Relaxed structures: MoB4

In MoB4, one B atom in 20 was replaced by C, Zn or Cd. All runs used one cell of 25 atoms, in which the atoms and the lattice relaxed.

C substituting for B in MoB4 (Immm), 1 in 20, relaxed in PBEsol:
25
Lattice="-0.0032 -0.0078 5.7328 -4.4195 2.4598 2.8655 -5.8903 -4.9271 0.01" pbc="T T T"
B -4.406 -3.4 0.884
C -5.897 -3.98 1.973
B -5.896 -0.956 1.959
B -2.955 -0.952 1.98
B -2.955 0.913 2.013
Mo -7.349 -2.484 2.869
Mo -4.437 -2.492 2.86
B -5.889 -4.088 3.655
B -5.885 -0.912 3.735
B -2.96 -0.924 3.752
B -5.898 0.964 3.777
B -2.942 0.957 3.781
B -4.414 -3.403 4.849
B -7.356 -1.513 4.821
B -4.418 -1.511 4.816
B -7.363 -3.382 4.877
B -4.421 1.641 4.928
Mo -5.892 -4.927 5.742
Mo -5.891 0.006 5.732
Mo -2.953 0.003 5.741
B -7.358 -3.423 6.649
B -7.361 -1.556 6.602
B -4.431 -1.552 6.599
B -4.423 1.433 6.706
B -5.901 0.904 7.742

Zn substituting for B in MoB4 (Immm), 1 in 20, relaxed in PBEsol:
25
Lattice="-0.0014 0.0468 5.8282 -4.4339 2.547 2.9356 -5.911 -5.0472 -0.0393" pbc="T T T"
B -4.348 -3.382 0.839
B -5.905 -0.925 2.035
B -2.941 -0.917 2.013
B -2.929 0.996 1.968
Zn -5.917 -4.251 2.116
Mo -7.456 -2.422 2.926
Mo -4.391 -2.408 2.93
B -5.922 -0.954 3.827
B -2.926 -0.96 3.816
B -5.908 0.925 3.776
B -2.943 0.943 3.768
B -5.915 -3.828 4.02
B -4.435 1.339 4.802
B -7.426 -3.459 4.884
B -4.419 -3.418 4.911
B -7.441 -1.531 4.959
B -4.434 -1.536 4.961
Mo -5.92 0.016 5.824
Mo -2.918 0.028 5.812
B -7.49 -3.344 6.635
B -4.439 1.637 6.642
B -7.404 -1.478 6.749
B -4.436 -1.48 6.757
B -5.892 1.031 7.799
Mo -4.437 2.532 8.689

Cd substituting for B in MoB4 (Immm), 1 in 20, relaxed in PBEsol:
25
Lattice="-0.0062 0.074 5.7851 -4.4856 2.6244 2.9292 -5.9734 -5.1692 -0.0575" pbc="T T T"
B -4.353 -3.459 0.861
B -2.939 -0.982 1.943
B -2.951 1.019 1.946
B -5.983 -0.979 1.968
Cd -6.008 -4.53 2.372
Mo -7.578 -2.418 2.893
Mo -4.425 -2.404 2.878
B -2.928 -0.983 3.741
B -5.98 -0.934 3.729
B -5.985 0.978 3.738
B -2.953 1.007 3.727
B -5.993 -3.397 4.212
B -4.475 1.251 4.654
B -7.573 -3.515 4.846
B -4.421 -3.403 4.9
B -7.571 -1.501 4.929
B -4.459 -1.47 4.859
Mo -5.999 0.001 5.748
Mo -2.911 0.031 5.739
B -7.644 -3.375 6.585
B -4.487 -1.526 6.632
B -7.513 -1.462 6.683
B -4.482 1.391 6.717
B -5.971 1.062 7.726
Mo -4.492 2.646 8.57
